Relaxed structures: W2MoS5Se

One point defect at a time was put into a sheet of W2MoS5Se: S vacancy (site 3 of 5); W vacancy (next to 5 S and 1 Se); S-on-W antisite (next to 5 S and 1 Se). The perfect cell has 27 atoms. Its lattice was held, and the atoms relaxed.

A sheet of W2MoS5Se, relaxed in r2SCAN:
27
Lattice="7.2595 6.2939 0 -9.0781 3.1468 0 0 0 16.3111" pbc="T T F"
Se 0.614 1.75 6.511
Se 0.008 4.897 6.511
Se -0.599 8.044 6.511
S -2.436 2.794 6.692
S -5.419 3.852 6.695
S 3.053 3.852 6.695
S -3.042 5.941 6.692
S 5.43 5.941 6.692
S 2.447 6.999 6.695
W -1.221 1.397 8.229
W -7.229 3.503 8.223
W 1.243 3.503 8.223
W -1.827 4.543 8.229
W 0.636 6.65 8.223
W -2.434 7.69 8.229
Mo -4.235 2.448 8.252
Mo -4.841 5.595 8.252
Mo 3.631 5.595 8.252
S 0.615 1.75 9.749
S 0.009 4.897 9.749
S -0.597 8.044 9.749
S -2.406 2.8 9.792
S -5.449 3.846 9.8
S 3.023 3.846 9.8
S -3.012 5.947 9.792
S 5.459 5.947 9.792
S 2.417 6.993 9.8

A sheet of W2MoS5Se, relaxed in PBE:
27
Lattice="7.2694 6.3032 0 -9.0908 3.1517 0 0 0 16.3111" pbc="T T F"
Se 0.614 1.753 6.494
Se 0.007 4.904 6.494
Se -0.6 8.056 6.494
S -2.441 2.798 6.68
S -5.424 3.858 6.685
S 3.06 3.858 6.685
S -3.048 5.95 6.68
S 5.436 5.95 6.68
S 2.452 7.01 6.685
W -1.224 1.399 8.229
W -7.239 3.508 8.224
W 1.244 3.508 8.224
W -1.831 4.55 8.229
W 0.637 6.66 8.224
W -2.438 7.702 8.229
Mo -4.24 2.452 8.253
Mo -4.847 5.603 8.253
Mo 3.637 5.603 8.253
S 0.616 1.753 9.762
S -2.412 2.804 9.804
S -5.454 3.852 9.811
S 3.029 3.852 9.811
S 0.009 4.905 9.762
S -3.019 5.956 9.804
S 5.465 5.956 9.804
S 2.422 7.004 9.811
S -0.598 8.056 9.762

A sheet of W2MoS5Se, relaxed in r2SCAN+D3(BJ):
27
Lattice="7.2331 6.2713 0 -9.0452 3.1355 0 0 0 16.3111" pbc="T T F"
Se 0.612 1.744 6.508
Se 0.008 4.879 6.508
Se -0.596 8.015 6.508
S -2.427 2.784 6.689
S -5.399 3.838 6.693
S 3.043 3.838 6.693
S -3.031 5.92 6.689
S 5.41 5.92 6.689
S 2.439 6.974 6.693
W -1.216 1.392 8.229
W -7.204 3.49 8.223
W 1.237 3.49 8.223
W -1.82 4.527 8.229
W 0.633 6.626 8.223
W -2.424 7.663 8.229
Mo -4.219 2.439 8.252
Mo -4.823 5.575 8.252
Mo 3.618 5.575 8.252
S 0.613 1.744 9.752
S -2.398 2.79 9.794
S -5.429 3.832 9.802
S 3.012 3.832 9.802
S 0.009 4.88 9.752
S -3.002 5.926 9.794
S 5.439 5.926 9.794
S 2.408 6.968 9.802
S -0.595 8.015 9.752

A neutral S vacancy (site 3 of 5) in a sheet of W2MoS5Se, 27-atom cell, relaxed in r2SCAN:
26
Lattice="7.2595 6.2939 0 -9.0781 3.1468 0 0 0 16.3111" pbc="T T F"
Se 0.61 1.734 6.509
Se 0.005 4.896 6.522
Se -0.609 8.057 6.509
S -2.453 2.776 6.695
S 3.078 3.85 6.699
S -5.413 3.853 6.657
S 5.431 5.942 6.73
S -3.065 5.952 6.695
S 2.469 7.01 6.699
Mo -4.271 2.484 8.226
W -7.185 3.511 8.178
W 1.261 3.487 8.219
W -1.854 4.538 8.227
Mo -4.862 5.548 8.226
W 0.648 6.672 8.219
W -1.223 1.395 8.254
Mo 3.635 5.596 8.28
W -2.436 7.692 8.254
S 0.68 1.731 9.739
S 0.009 4.897 9.731
S -0.544 8.087 9.739
S -2.462 2.824 9.79
S 3.028 3.782 9.801
S -3.055 5.904 9.79
S 5.463 5.948 9.824
S 2.397 7.054 9.801

A neutral S vacancy (site 3 of 5) in a sheet of W2MoS5Se, 27-atom cell, relaxed in PBE:
26
Lattice="7.2694 6.3032 0 -9.0908 3.1517 0 0 0 16.3111" pbc="T T F"
Se 0.609 1.737 6.493
Se 0.004 4.904 6.507
Se -0.611 8.068 6.493
S -5.418 3.859 6.649
S -2.456 2.779 6.683
S 3.084 3.858 6.688
S -3.07 5.962 6.683
S 5.438 5.95 6.72
S 2.475 7.019 6.688
Mo -4.274 2.484 8.225
W -7.197 3.516 8.18
W 1.264 3.491 8.22
W -1.86 4.545 8.228
Mo -4.867 5.562 8.225
W 0.649 6.683 8.22
W -1.224 1.399 8.256
Mo 3.639 5.604 8.281
W -2.438 7.701 8.256
S 0.008 4.904 9.743
S 0.681 1.733 9.754
S -2.469 2.827 9.803
S 3.035 3.788 9.812
S -3.063 5.913 9.803
S 5.468 5.956 9.835
S 2.404 7.065 9.812
S -0.545 8.099 9.754

A neutral S vacancy (site 3 of 5) in a sheet of W2MoS5Se, 27-atom cell, relaxed in r2SCAN+D3(BJ):
26
Lattice="7.2331 6.2713 0 -9.0452 3.1355 0 0 0 16.3111" pbc="T T F"
Se 0.607 1.728 6.507
Se 0.005 4.879 6.519
Se -0.607 8.028 6.507
S -2.444 2.766 6.693
S -5.393 3.839 6.651
S 3.067 3.836 6.697
S -3.054 5.931 6.693
S 5.411 5.92 6.727
S 2.461 6.985 6.697
Mo -4.257 2.477 8.225
W -7.158 3.499 8.178
W 1.256 3.475 8.219
W -1.847 4.522 8.228
Mo -4.844 5.526 8.225
W 0.645 6.647 8.219
W -1.218 1.39 8.254
Mo 3.622 5.576 8.28
W -2.427 7.664 8.254
S 0.679 1.724 9.742
S 0.009 4.88 9.735
S -0.541 8.058 9.742
S -2.454 2.814 9.793
S 3.018 3.767 9.803
S -3.045 5.882 9.793
S 5.443 5.926 9.827
S 2.389 7.03 9.803

A neutral W vacancy (next to 5 S and 1 Se) in a sheet of W2MoS5Se, 27-atom cell, relaxed in r2SCAN:
26
Lattice="7.2595 6.2939 0 -9.0781 3.1468 0 0 0 16.3111" pbc="T T F"
Se 0.595 1.79 6.559
S -2.481 2.681 6.613
S -5.421 3.851 6.647
S -3.126 6.03 6.613
Se -0.601 8 6.559
S 2.991 3.884 6.692
Se -0.139 4.869 6.679
S 5.422 5.94 6.685
S 2.401 6.946 6.692
W -1.269 1.399 8.245
Mo -4.196 2.42 8.171
W -7.217 3.505 8.223
Mo -4.815 5.635 8.171
Mo 3.627 5.594 8.246
W -2.477 7.671 8.245
W 1.254 3.546 8.299
W 0.663 6.614 8.299
S -2.38 2.783 9.721
S -5.378 3.859 9.729
S -2.995 5.973 9.721
S 0.614 1.753 9.763
S 3.091 3.837 9.798
S 5.442 5.944 9.779
S 2.476 7.027 9.798
S -0.598 8.041 9.763
S 0.185 4.931 9.886

A neutral W vacancy (next to 5 S and 1 Se) in a sheet of W2MoS5Se, 27-atom cell, relaxed in PBE:
26
Lattice="7.2694 6.3032 0 -9.0908 3.1517 0 0 0 16.3111" pbc="T T F"
Se 0.597 1.792 6.539
Se -0.601 8.013 6.539
S -2.478 2.692 6.603
S -5.432 3.857 6.632
S -3.123 6.035 6.603
S 2.991 3.889 6.684
Se -0.178 4.869 6.683
S 5.431 5.949 6.675
S 2.4 6.955 6.684
W -1.264 1.405 8.247
Mo -4.204 2.433 8.167
W -7.227 3.511 8.223
Mo -4.821 5.635 8.167
Mo 3.633 5.603 8.246
W -2.473 7.681 8.247
W 1.248 3.545 8.304
W 0.654 6.628 8.304
S -2.38 2.805 9.719
S -5.385 3.866 9.74
S -2.989 5.966 9.719
S 0.618 1.75 9.782
S 3.1 3.84 9.806
S 5.449 5.952 9.791
S 2.483 7.042 9.806
S -0.597 8.06 9.782
S 0.19 4.94 9.905

A neutral W vacancy (next to 5 S and 1 Se) in a sheet of W2MoS5Se, 27-atom cell, relaxed in r2SCAN+D3(BJ):
26
Lattice="7.2331 6.2713 0 -9.0452 3.1355 0 0 0 16.3111" pbc="T T F"
Se 0.593 1.784 6.556
S -2.471 2.676 6.608
S -5.402 3.837 6.644
S -3.112 6.004 6.608
Se -0.598 7.971 6.556
S 2.977 3.87 6.692
Se -0.16 4.847 6.691
S 5.402 5.918 6.682
S 2.389 6.92 6.692
W -1.262 1.395 8.243
Mo -4.18 2.415 8.17
W -7.192 3.493 8.223
Mo -4.796 5.612 8.17
Mo 3.614 5.574 8.247
W -2.465 7.643 8.243
W 1.245 3.532 8.302
W 0.656 6.591 8.302
S -2.366 2.788 9.713
S -5.358 3.846 9.732
S -2.974 5.94 9.713
S 0.611 1.745 9.768
S 3.082 3.821 9.8
S 5.424 5.923 9.78
S 2.469 7.004 9.8
S -0.596 8.014 9.768
S 0.185 4.914 9.897

A neutral S-on-W antisite (next to 5 S and 1 Se) in a sheet of W2MoS5Se, 27-atom cell, relaxed in r2SCAN:
27
Lattice="7.2595 6.2939 0 -9.0781 3.1468 0 0 0 16.3111" pbc="T T F"
Se 0.632 1.767 6.517
Se 0.15 4.924 6.452
Se -0.575 8.035 6.517
S -2.383 2.73 6.729
S -5.401 3.855 6.698
S 3.102 3.862 6.671
S 5.439 5.943 6.677
S -3.018 6.021 6.729
S 2.496 7.008 6.671
W -1.196 1.347 8.241
W -7.22 3.505 8.221
W 1.3 3.539 8.195
Mo 3.654 5.599 8.244
W 0.703 6.637 8.195
W -2.429 7.746 8.241
Mo -4.216 2.403 8.264
S -2.575 4.4 8.309
Mo -4.84 5.644 8.264
S 0.066 4.908 9.641
S 0.64 1.779 9.73
S -0.564 8.026 9.73
S -2.383 2.688 9.826
S -5.446 3.846 9.81
S 3.041 3.866 9.806
S 5.454 5.946 9.818
S -3.033 6.06 9.826
S 2.441 6.981 9.806

A neutral S-on-W antisite (next to 5 S and 1 Se) in a sheet of W2MoS5Se, 27-atom cell, relaxed in PBE:
27
Lattice="7.2694 6.3032 0 -9.0908 3.1517 0 0 0 16.3111" pbc="T T F"
Se 0.146 4.931 6.437
Se 0.635 1.767 6.497
Se -0.575 8.05 6.497
S -2.389 2.735 6.718
S -5.404 3.862 6.689
S 3.106 3.868 6.661
S -3.023 6.028 6.718
S 5.445 5.952 6.666
S 2.499 7.017 6.661
W -1.194 1.35 8.242
W -7.227 3.511 8.222
W 1.298 3.542 8.196
Mo 3.659 5.608 8.244
W 0.699 6.648 8.196
W -2.428 7.758 8.242
Mo -4.222 2.407 8.265
S -2.572 4.407 8.31
Mo -4.847 5.652 8.265
S 0.643 1.78 9.746
S 0.058 4.914 9.651
S -0.563 8.041 9.746
S -2.39 2.688 9.838
S -5.449 3.853 9.821
S 3.045 3.873 9.817
S 5.46 5.955 9.829
S -3.042 6.071 9.838
S 2.444 6.99 9.817

A neutral S-on-W antisite (next to 5 S and 1 Se) in a sheet of W2MoS5Se, 27-atom cell, relaxed in r2SCAN+D3(BJ):
27
Lattice="7.2331 6.2713 0 -9.0452 3.1355 0 0 0 16.3111" pbc="T T F"
Se 0.631 1.76 6.513
Se 0.142 4.905 6.453
Se -0.573 8.007 6.513
S -2.374 2.724 6.727
S -5.379 3.842 6.695
S 3.09 3.848 6.669
S 5.419 5.922 6.674
S -3.005 5.996 6.727
S 2.486 6.982 6.669
W -1.189 1.342 8.241
W -7.193 3.492 8.221
W 1.292 3.525 8.195
Mo 3.641 5.579 8.244
W 0.697 6.614 8.195
W -2.418 7.719 8.241
Mo -4.2 2.395 8.264
S -2.558 4.385 8.308
Mo -4.822 5.623 8.264
S 0.059 4.889 9.641
S 0.638 1.772 9.734
S -0.561 7.999 9.734
S -2.374 2.682 9.827
S -5.424 3.833 9.813
S 3.029 3.852 9.808
S 5.434 5.925 9.82
S -3.02 6.035 9.827
S 2.431 6.955 9.808
